Relaxed structures: Hf2TaSnS8

In Hf2TaSnS8, every Sn atom was replaced by Zr, Mo or W. Each began in the structure of Hf2TaSnS8, and the atoms and the lattice relaxed within its symmetry.

Hf2TaSnS8 (P3m1), relaxed in rVV10 (our DFT code):
{"group": "P3m1", "cell": {"a": 3.622, "c": 23.47}, "sites": [["Hf", "1a", 0, 0, 0.249], ["Hf", "1a", 0, 0, 0.9983], ["S", "1b", "1/3", "2/3", 0.061], ["S", "1b", "1/3", "2/3", 0.3118], ["S", "1b", "1/3", "2/3", 0.5675], ["S", "1b", "1/3", "2/3", 0.812], ["S", "1c", "2/3", "1/3", 0.1861], ["S", "1c", "2/3", "1/3", 0.4372], ["S", "1c", "2/3", "1/3", 0.6891], ["S", "1c", "2/3", "1/3", 0.9353], ["Sn", "1a", 0, 0, 0.5023], ["Ta", "1a", 0, 0, 0.7505]]}

Hf2TaSnS8 (P3m1), relaxed in LDA (VASP):
{"group": "P3m1", "cell": {"a": 3.511, "c": 22.762}, "sites": [["Hf", "1a", 0, 0, 0.2486], ["Hf", "1a", 0, 0, 0.9983], ["S", "1b", "1/3", "2/3", 0.0626], ["S", "1b", "1/3", "2/3", 0.3131], ["S", "1b", "1/3", "2/3", 0.5691], ["S", "1b", "1/3", "2/3", 0.814], ["S", "1c", "2/3", "1/3", 0.1842], ["S", "1c", "2/3", "1/3", 0.4361], ["S", "1c", "2/3", "1/3", 0.6873], ["S", "1c", "2/3", "1/3", 0.9336], ["Sn", "1a", 0, 0, 0.5025], ["Ta", "1a", 0, 0, 0.7507]]}

Hf2TaZrS8 (P3m1), relaxed in rVV10 (our DFT code):
{"group": "P3m1", "cell": {"a": 3.614, "c": 23.431}, "sites": [["Hf", "1a", 0, 0, 0.25], ["Hf", "1a", 0, 0, 0.9985], ["S", "1b", "1/3", "2/3", 0.0616], ["S", "1b", "1/3", "2/3", 0.313], ["S", "1b", "1/3", "2/3", 0.5657], ["S", "1b", "1/3", "2/3", 0.8118], ["S", "1c", "2/3", "1/3", 0.1868], ["S", "1c", "2/3", "1/3", 0.4375], ["S", "1c", "2/3", "1/3", 0.6883], ["S", "1c", "2/3", "1/3", 0.9353], ["Ta", "1a", 0, 0, 0.75], ["Zr", "1a", 0, 0, 0.5015]]}

Hf2TaZrS8 (P3m1), relaxed in LDA (VASP):
{"group": "P3m1", "cell": {"a": 3.5, "c": 22.689}, "sites": [["Hf", "1a", 0, 0, 0.2501], ["Hf", "1a", 0, 0, 0.9986], ["S", "1b", "1/3", "2/3", 0.0634], ["S", "1b", "1/3", "2/3", 0.3149], ["S", "1b", "1/3", "2/3", 0.5679], ["S", "1b", "1/3", "2/3", 0.8136], ["S", "1c", "2/3", "1/3", 0.1851], ["S", "1c", "2/3", "1/3", 0.4354], ["S", "1c", "2/3", "1/3", 0.6861], ["S", "1c", "2/3", "1/3", 0.9335], ["Ta", "1a", 0, 0, 0.7498], ["Zr", "1a", 0, 0, 0.5015]]}

Hf2TaMoS8 (P3m1), unstable to distortion according to a learned potential, relaxed in rVV10 (our DFT code):
{"group": "P3m1", "cell": {"a": 3.519, "c": 23.363}, "sites": [["Hf", "1a", 0, 0, 0.2537], ["Hf", "1a", 0, 0, 0.9987], ["Mo", "1a", 0, 0, 0.5013], ["S", "1b", "1/3", "2/3", 0.0637], ["S", "1b", "1/3", "2/3", 0.3188], ["S", "1b", "1/3", "2/3", 0.5632], ["S", "1b", "1/3", "2/3", 0.81], ["S", "1c", "2/3", "1/3", 0.1886], ["S", "1c", "2/3", "1/3", 0.4397], ["S", "1c", "2/3", "1/3", 0.6824], ["S", "1c", "2/3", "1/3", 0.9335], ["Ta", "1a", 0, 0, 0.7462]]}

Hf2TaMoS8 (P3m1), unstable to distortion according to a learned potential, relaxed in LDA (VASP):
{"group": "P3m1", "cell": {"a": 3.4, "c": 22.508}, "sites": [["Hf", "1a", 0, 0, 0.2541], ["Hf", "1a", 0, 0, 0.999], ["Mo", "1a", 0, 0, 0.5009], ["S", "1b", "1/3", "2/3", 0.0663], ["S", "1b", "1/3", "2/3", 0.3219], ["S", "1b", "1/3", "2/3", 0.565], ["S", "1b", "1/3", "2/3", 0.8122], ["S", "1c", "2/3", "1/3", 0.1868], ["S", "1c", "2/3", "1/3", 0.4371], ["S", "1c", "2/3", "1/3", 0.6794], ["S", "1c", "2/3", "1/3", 0.9313], ["Ta", "1a", 0, 0, 0.7459]]}

Hf2TaWS8 (P3m1), unstable to distortion according to a learned potential, relaxed in rVV10 (our DFT code):
{"group": "P3m1", "cell": {"a": 3.517, "c": 23.421}, "sites": [["Hf", "1a", 0, 0, 0.2533], ["Hf", "1a", 0, 0, 0.9987], ["S", "1b", "1/3", "2/3", 0.0636], ["S", "1b", "1/3", "2/3", 0.3184], ["S", "1b", "1/3", "2/3", 0.5628], ["S", "1b", "1/3", "2/3", 0.8103], ["S", "1c", "2/3", "1/3", 0.1884], ["S", "1c", "2/3", "1/3", 0.44], ["S", "1c", "2/3", "1/3", 0.683], ["S", "1c", "2/3", "1/3", 0.9336], ["Ta", "1a", 0, 0, 0.7467], ["W", "1a", 0, 0, 0.5013]]}

Hf2TaWS8 (P3m1), unstable to distortion according to a learned potential, relaxed in LDA (VASP):
{"group": "P3m1", "cell": {"a": 3.4, "c": 22.59}, "sites": [["Hf", "1a", 0, 0, 0.2532], ["Hf", "1a", 0, 0, 0.999], ["S", "1b", "1/3", "2/3", 0.0661], ["S", "1b", "1/3", "2/3", 0.3207], ["S", "1b", "1/3", "2/3", 0.5648], ["S", "1b", "1/3", "2/3", 0.8129], ["S", "1c", "2/3", "1/3", 0.1861], ["S", "1c", "2/3", "1/3", 0.4372], ["S", "1c", "2/3", "1/3", 0.6806], ["S", "1c", "2/3", "1/3", 0.9316], ["Ta", "1a", 0, 0, 0.7469], ["W", "1a", 0, 0, 0.5009]]}
